Relaxed structures: TiV3

Superlattices of TiV3 and HfV3 were built with (100) interfaces. Each has n planes of Ti and then n of Hf, and n was varied. Each stands free: its atoms and lattice relaxed, so the two kinds of layer share one in-plane lattice. The two pure crystals are given unstrained, in the same structure.

TiV3 (P4/nmm), relaxed in r2SCAN+D3(BJ):
{"group": "P4/nmm", "origin": 2, "cell": {"a": 2.99, "c": 12.474}, "sites": [["Ti", "2c", 0.25, 0.25, 0.9224], ["V", "2c", 0.25, 0.25, 0.2109], ["V", "2c", 0.25, 0.25, 0.4407], ["V", "2c", 0.25, 0.25, 0.6775]]}

TiV3 (P4/nmm), relaxed in HSE06:
{"group": "P4/nmm", "origin": 2, "cell": {"a": 2.994, "c": 12.585}, "sites": [["Ti", "2c", 0.25, 0.25, 0.9194], ["V", "2c", 0.25, 0.25, 0.215], ["V", "2c", 0.25, 0.25, 0.4404], ["V", "2c", 0.25, 0.25, 0.676]]}

TiV3 (P4/nmm), relaxed in HISS (doubtful: it relaxed to a cell whose proportions differ from the given one's by over 8%):
{"group": "P4/nmm", "origin": 2, "cell": {"a": 3.121, "c": 11.664}, "sites": [["Ti", "2c", 0.25, 0.25, 0.9165], ["V", "2c", 0.25, 0.25, 0.2174], ["V", "2c", 0.25, 0.25, 0.4454], ["V", "2c", 0.25, 0.25, 0.6737]]}

HfTiV6 (P4mm), 1 + 1 superlattice, relaxed in PBEsol:
{"group": "P4mm", "cell": {"a": 3.009, "c": 12.759}, "sites": [["Hf", "1a", 0, 0, 0.0757], ["Ti", "1b", 0.5, 0.5, 0.9115], ["V", "1a", 0, 0, 0.3291], ["V", "1a", 0, 0, 0.5597], ["V", "1a", 0, 0, 0.7823], ["V", "1b", 0.5, 0.5, 0.2231], ["V", "1b", 0.5, 0.5, 0.444], ["V", "1b", 0.5, 0.5, 0.6746]]}

HfTiV6 (P4mm), 1 + 1 superlattice, relaxed in r2SCAN+D3(BJ):
{"group": "P4mm", "cell": {"a": 3.022, "c": 12.739}, "sites": [["Hf", "1a", 0, 0, 0.0758], ["Ti", "1b", 0.5, 0.5, 0.9114], ["V", "1a", 0, 0, 0.3295], ["V", "1a", 0, 0, 0.5597], ["V", "1a", 0, 0, 0.7817], ["V", "1b", 0.5, 0.5, 0.2233], ["V", "1b", 0.5, 0.5, 0.4442], ["V", "1b", 0.5, 0.5, 0.6744]]}

HfTiV6 (P4mm), 1 + 1 superlattice, relaxed in HSE06:
{"group": "P4mm", "cell": {"a": 3.061, "c": 12.609}, "sites": [["Hf", "1a", 0, 0, 0.0772], ["Ti", "1b", 0.5, 0.5, 0.909], ["V", "1a", 0, 0, 0.3298], ["V", "1a", 0, 0, 0.5593], ["V", "1a", 0, 0, 0.7768], ["V", "1b", 0.5, 0.5, 0.2289], ["V", "1b", 0.5, 0.5, 0.4453], ["V", "1b", 0.5, 0.5, 0.6737]]}

HfTiV6 (P4mm), 1 + 1 superlattice, relaxed in HISS (doubtful: it relaxed to a cell whose proportions differ from the given one's by over 8%):
{"group": "P4mm", "cell": {"a": 3.151, "c": 11.956}, "sites": [["Hf", "1a", 0, 0, 0.0788], ["Ti", "1b", 0.5, 0.5, 0.9035], ["V", "1a", 0, 0, 0.3329], ["V", "1a", 0, 0, 0.5564], ["V", "1a", 0, 0, 0.777], ["V", "1b", 0.5, 0.5, 0.2299], ["V", "1b", 0.5, 0.5, 0.4502], ["V", "1b", 0.5, 0.5, 0.6711]]}

HfTiV6 (P21/m), 2 + 2 superlattice, relaxed in PBEsol:
{"group": "P2_1/m", "cell": {"a": 6.004, "b": 3.009, "c": 12.807, "beta": 90.05}, "sites": [["Hf", "2e", 0.3666, 0.25, 0.9205], ["Ti", "2e", 0.1242, 0.75, 0.0864], ["V", "2e", 0.1143, 0.75, 0.7767], ["V", "2e", 0.1253, 0.75, 0.5578], ["V", "2e", 0.1285, 0.75, 0.3277], ["V", "2e", 0.3717, 0.25, 0.2183], ["V", "2e", 0.3733, 0.25, 0.672], ["V", "2e", 0.3772, 0.25, 0.4417]]}

HfTiV6 (P21/m), 2 + 2 superlattice, relaxed in r2SCAN+D3(BJ):
{"group": "P2_1/m", "cell": {"a": 6.027, "b": 3.03, "c": 12.764, "beta": 92.05}, "sites": [["Hf", "2e", 0.3606, 0.25, 0.9199], ["Ti", "2e", 0.1317, 0.75, 0.0855], ["V", "2e", 0.0984, 0.75, 0.7766], ["V", "2e", 0.1213, 0.75, 0.5576], ["V", "2e", 0.1394, 0.75, 0.3285], ["V", "2e", 0.3628, 0.25, 0.672], ["V", "2e", 0.3806, 0.25, 0.4421], ["V", "2e", 0.3864, 0.25, 0.2191]]}

HfTiV6 (P21/m), 2 + 2 superlattice, relaxed in HSE06:
{"group": "P2_1/m", "cell": {"a": 5.994, "b": 3.082, "c": 12.867, "beta": 93.62}, "sites": [["Hf", "2e", 0.3509, 0.25, 0.9191], ["Ti", "2e", 0.1507, 0.75, 0.0984], ["V", "2e", 0.0768, 0.75, 0.7743], ["V", "2e", 0.1197, 0.75, 0.5571], ["V", "2e", 0.1504, 0.75, 0.331], ["V", "2e", 0.3516, 0.25, 0.67], ["V", "2e", 0.3838, 0.25, 0.444], ["V", "2e", 0.407, 0.25, 0.2236]]}

HfTiV6 (P21/m), 2 + 2 superlattice, relaxed in HISS:
{"group": "P2_1/m", "cell": {"a": 6.051, "b": 3.114, "c": 12.646, "beta": 95.12}, "sites": [["Hf", "2e", 0.3462, 0.25, 0.9181], ["Ti", "2e", 0.1559, 0.75, 0.0986], ["V", "2e", 0.0663, 0.75, 0.7753], ["V", "2e", 0.1178, 0.75, 0.5562], ["V", "2e", 0.1499, 0.75, 0.3321], ["V", "2e", 0.3544, 0.25, 0.6689], ["V", "2e", 0.3882, 0.25, 0.4441], ["V", "2e", 0.4068, 0.25, 0.2243]]}

HfV3 (P4/nmm), relaxed in r2SCAN:
{"group": "P4/nmm", "origin": 2, "cell": {"a": 3.074, "c": 13.084}, "sites": [["Hf", "2c", 0.25, 0.25, 0.9136], ["V", "2c", 0.25, 0.25, 0.2318], ["V", "2c", 0.25, 0.25, 0.4438], ["V", "2c", 0.25, 0.25, 0.6676]]}

HfV3 (P4/nmm), relaxed in r2SCAN+D3(BJ):
{"group": "P4/nmm", "origin": 2, "cell": {"a": 3.053, "c": 13.014}, "sites": [["Hf", "2c", 0.25, 0.25, 0.9138], ["V", "2c", 0.25, 0.25, 0.2312], ["V", "2c", 0.25, 0.25, 0.4438], ["V", "2c", 0.25, 0.25, 0.6676]]}

HfV3 (P4/nmm), relaxed in HSE06:
{"group": "P4/nmm", "origin": 2, "cell": {"a": 3.11, "c": 12.826}, "sites": [["Hf", "2c", 0.25, 0.25, 0.9143], ["V", "2c", 0.25, 0.25, 0.2401], ["V", "2c", 0.25, 0.25, 0.4455], ["V", "2c", 0.25, 0.25, 0.6702]]}

HfV3 (P4/nmm), relaxed in HISS:
{"group": "P4/nmm", "origin": 2, "cell": {"a": 3.157, "c": 12.506}, "sites": [["Hf", "2c", 0.25, 0.25, 0.9151], ["V", "2c", 0.25, 0.25, 0.2427], ["V", "2c", 0.25, 0.25, 0.4449], ["V", "2c", 0.25, 0.25, 0.6731]]}
